Relaxed structures: Ti3VC2P2

In Ti3VC2P2, every Ti atom was replaced by Al, Sc, Zr or Ta. Each began in the structure of Ti3VC2P2, and the atoms and the lattice relaxed within its symmetry.

Ti3VC2P2 (P-3m1), relaxed in HSEsol:
{"group": "P-3m1", "cell": {"a": 3.105, "c": 22.348}, "sites": [["C", "1a", 0, 0, 0], ["C", "1b", 0, 0, 0.5], ["C", "2c", 0, 0, 0.2462], ["P", "2d", "1/3", "2/3", 0.3727], ["P", "2d", "1/3", "2/3", 0.8712], ["Ti", "2d", "1/3", "2/3", 0.0514], ["Ti", "2d", "1/3", "2/3", 0.552], ["Ti", "2d", "1/3", "2/3", 0.7034], ["V", "2d", "1/3", "2/3", 0.1987]]}

Al3VC2P2 (P-3m1), relaxed in PBEsol:
{"group": "P-3m1", "cell": {"a": 3.091, "c": 22.829}, "sites": [["Al", "2d", "1/3", "2/3", 0.0456], ["Al", "2d", "1/3", "2/3", 0.5457], ["Al", "2d", "1/3", "2/3", 0.7091], ["C", "1a", 0, 0, 0], ["C", "1b", 0, 0, 0.5], ["C", "2c", 0, 0, 0.2455], ["P", "2d", "1/3", "2/3", 0.372], ["P", "2d", "1/3", "2/3", 0.8734], ["V", "2d", "1/3", "2/3", 0.1963]]}

Al3VC2P2 (P-3m1), relaxed in HSE06:
{"group": "P-3m1", "cell": {"a": 3.092, "c": 22.744}, "sites": [["Al", "2d", "1/3", "2/3", 0.0455], ["Al", "2d", "1/3", "2/3", 0.5456], ["Al", "2d", "1/3", "2/3", 0.7087], ["C", "1a", 0, 0, 0], ["C", "1b", 0, 0, 0.5], ["C", "2c", 0, 0, 0.2451], ["P", "2d", "1/3", "2/3", 0.3716], ["P", "2d", "1/3", "2/3", 0.8729], ["V", "2d", "1/3", "2/3", 0.1959]]}

Al3VC2P2 (P-3m1), relaxed in HSEsol:
{"group": "P-3m1", "cell": {"a": 3.076, "c": 22.656}, "sites": [["Al", "2d", "1/3", "2/3", 0.0456], ["Al", "2d", "1/3", "2/3", 0.5457], ["Al", "2d", "1/3", "2/3", 0.7089], ["C", "1a", 0, 0, 0], ["C", "1b", 0, 0, 0.5], ["C", "2c", 0, 0, 0.2449], ["P", "2d", "1/3", "2/3", 0.3715], ["P", "2d", "1/3", "2/3", 0.8727], ["V", "2d", "1/3", "2/3", 0.196]]}

Sc3VC2P2 (P-3m1), relaxed in PBEsol:
{"group": "P-3m1", "cell": {"a": 3.247, "c": 24.271}, "sites": [["C", "1a", 0, 0, 0], ["C", "1b", 0, 0, 0.5], ["C", "2c", 0, 0, 0.2364], ["P", "2d", "1/3", "2/3", 0.3684], ["P", "2d", "1/3", "2/3", 0.8687], ["Sc", "2d", "1/3", "2/3", 0.0513], ["Sc", "2d", "1/3", "2/3", 0.5515], ["Sc", "2d", "1/3", "2/3", 0.71], ["V", "2d", "1/3", "2/3", 0.1944]]}

Sc3VC2P2 (P-3m1), relaxed in HSE06:
{"group": "P-3m1", "cell": {"a": 3.275, "c": 24.27}, "sites": [["C", "1a", 0, 0, 0], ["C", "1b", 0, 0, 0.5], ["C", "2c", 0, 0, 0.2358], ["P", "2d", "1/3", "2/3", 0.368], ["P", "2d", "1/3", "2/3", 0.868], ["Sc", "2d", "1/3", "2/3", 0.0511], ["Sc", "2d", "1/3", "2/3", 0.5514], ["Sc", "2d", "1/3", "2/3", 0.7102], ["V", "2d", "1/3", "2/3", 0.1939]]}

Sc3VC2P2 (P-3m1), relaxed in HSEsol:
{"group": "P-3m1", "cell": {"a": 3.248, "c": 24.159}, "sites": [["C", "1a", 0, 0, 0], ["C", "1b", 0, 0, 0.5], ["C", "2c", 0, 0, 0.2356], ["P", "2d", "1/3", "2/3", 0.368], ["P", "2d", "1/3", "2/3", 0.8681], ["Sc", "2d", "1/3", "2/3", 0.0512], ["Sc", "2d", "1/3", "2/3", 0.5514], ["Sc", "2d", "1/3", "2/3", 0.7105], ["V", "2d", "1/3", "2/3", 0.1938]]}

Zr3VC2P2 (P-3m1), relaxed in PBEsol:
{"group": "P-3m1", "cell": {"a": 3.323, "c": 23.663}, "sites": [["C", "1a", 0, 0, 0], ["C", "1b", 0, 0, 0.5], ["C", "2c", 0, 0, 0.2385], ["P", "2d", "1/3", "2/3", 0.3691], ["P", "2d", "1/3", "2/3", 0.8674], ["V", "2d", "1/3", "2/3", 0.1957], ["Zr", "2d", "1/3", "2/3", 0.0541], ["Zr", "2d", "1/3", "2/3", 0.5547], ["Zr", "2d", "1/3", "2/3", 0.7078]]}

Zr3VC2P2 (P-3m1), relaxed in HSE06:
{"group": "P-3m1", "cell": {"a": 3.342, "c": 23.638}, "sites": [["C", "1a", 0, 0, 0], ["C", "1b", 0, 0, 0.5], ["C", "2c", 0, 0, 0.2388], ["P", "2d", "1/3", "2/3", 0.3691], ["P", "2d", "1/3", "2/3", 0.8668], ["V", "2d", "1/3", "2/3", 0.1958], ["Zr", "2d", "1/3", "2/3", 0.0541], ["Zr", "2d", "1/3", "2/3", 0.5548], ["Zr", "2d", "1/3", "2/3", 0.7077]]}

Zr3VC2P2 (P-3m1), relaxed in HSEsol:
{"group": "P-3m1", "cell": {"a": 3.319, "c": 23.536}, "sites": [["C", "1a", 0, 0, 0], ["C", "1b", 0, 0, 0.5], ["C", "2c", 0, 0, 0.2384], ["P", "2d", "1/3", "2/3", 0.369], ["P", "2d", "1/3", "2/3", 0.8667], ["V", "2d", "1/3", "2/3", 0.1958], ["Zr", "2d", "1/3", "2/3", 0.0541], ["Zr", "2d", "1/3", "2/3", 0.5548], ["Zr", "2d", "1/3", "2/3", 0.7079]]}

Ta3VC2P2 (P-3m1), relaxed in PBEsol:
{"group": "P-3m1", "cell": {"a": 3.217, "c": 22.572}, "sites": [["C", "1a", 0, 0, 0], ["C", "1b", 0, 0, 0.5], ["C", "2c", 0, 0, 0.2424], ["P", "2d", "1/3", "2/3", 0.3713], ["P", "2d", "1/3", "2/3", 0.8711], ["Ta", "2d", "1/3", "2/3", 0.0518], ["Ta", "2d", "1/3", "2/3", 0.5516], ["Ta", "2d", "1/3", "2/3", 0.7057], ["V", "2d", "1/3", "2/3", 0.199]]}

Ta3VC2P2 (P-3m1), relaxed in HSE06:
{"group": "P-3m1", "cell": {"a": 3.233, "c": 22.509}, "sites": [["C", "1a", 0, 0, 0], ["C", "1b", 0, 0, 0.5], ["C", "2c", 0, 0, 0.2425], ["P", "2d", "1/3", "2/3", 0.3712], ["P", "2d", "1/3", "2/3", 0.871], ["Ta", "2d", "1/3", "2/3", 0.0518], ["Ta", "2d", "1/3", "2/3", 0.5512], ["Ta", "2d", "1/3", "2/3", 0.7061], ["V", "2d", "1/3", "2/3", 0.1993]]}

Ta3VC2P2 (P-3m1), relaxed in HSEsol:
{"group": "P-3m1", "cell": {"a": 3.211, "c": 22.407}, "sites": [["C", "1a", 0, 0, 0], ["C", "1b", 0, 0, 0.5], ["C", "2c", 0, 0, 0.2421], ["P", "2d", "1/3", "2/3", 0.3711], ["P", "2d", "1/3", "2/3", 0.8709], ["Ta", "2d", "1/3", "2/3", 0.0518], ["Ta", "2d", "1/3", "2/3", 0.5513], ["Ta", "2d", "1/3", "2/3", 0.7061], ["V", "2d", "1/3", "2/3", 0.1991]]}

Al3VC2P2 (P-3m1), held on the lattice of Ti3VC2P2, relaxed in r2SCAN:
{"group": "P-3m1", "cell": {"a": 3.155, "c": 22.567}, "sites": [["Al", "2d", "1/3", "2/3", 0.0458], ["Al", "2d", "1/3", "2/3", 0.546], ["Al", "2d", "1/3", "2/3", 0.708], ["C", "1a", 0, 0, 0], ["C", "1b", 0, 0, 0.5], ["C", "2c", 0, 0, 0.2457], ["P", "2d", "1/3", "2/3", 0.3717], ["P", "2d", "1/3", "2/3", 0.8737], ["V", "2d", "1/3", "2/3", 0.1955]]}

Al3VC2P2 (P-3m1), held on the lattice of Ti3VC2P2, relaxed in PBEsol:
{"group": "P-3m1", "cell": {"a": 3.109, "c": 22.609}, "sites": [["Al", "2d", "1/3", "2/3", 0.0458], ["Al", "2d", "1/3", "2/3", 0.546], ["Al", "2d", "1/3", "2/3", 0.7088], ["C", "1a", 0, 0, 0], ["C", "1b", 0, 0, 0.5], ["C", "2c", 0, 0, 0.2454], ["P", "2d", "1/3", "2/3", 0.3718], ["P", "2d", "1/3", "2/3", 0.8736], ["V", "2d", "1/3", "2/3", 0.1962]]}

Al3VC2P2 (P-3m1), held on the lattice of Ti3VC2P2, relaxed in HSE06:
{"group": "P-3m1", "cell": {"a": 3.129, "c": 22.448}, "sites": [["Al", "2d", "1/3", "2/3", 0.0458], ["Al", "2d", "1/3", "2/3", 0.546], ["Al", "2d", "1/3", "2/3", 0.7078], ["C", "1a", 0, 0, 0], ["C", "1b", 0, 0, 0.5], ["C", "2c", 0, 0, 0.2449], ["P", "2d", "1/3", "2/3", 0.3714], ["P", "2d", "1/3", "2/3", 0.873], ["V", "2d", "1/3", "2/3", 0.1958]]}

Al3VC2P2 (P-3m1), held on the lattice of Ti3VC2P2, relaxed in HSEsol:
{"group": "P-3m1", "cell": {"a": 3.105, "c": 22.347}, "sites": [["Al", "2d", "1/3", "2/3", 0.0458], ["Al", "2d", "1/3", "2/3", 0.546], ["Al", "2d", "1/3", "2/3", 0.708], ["C", "1a", 0, 0, 0], ["C", "1b", 0, 0, 0.5], ["C", "2c", 0, 0, 0.2447], ["P", "2d", "1/3", "2/3", 0.3714], ["P", "2d", "1/3", "2/3", 0.8729], ["V", "2d", "1/3", "2/3", 0.1959]]}
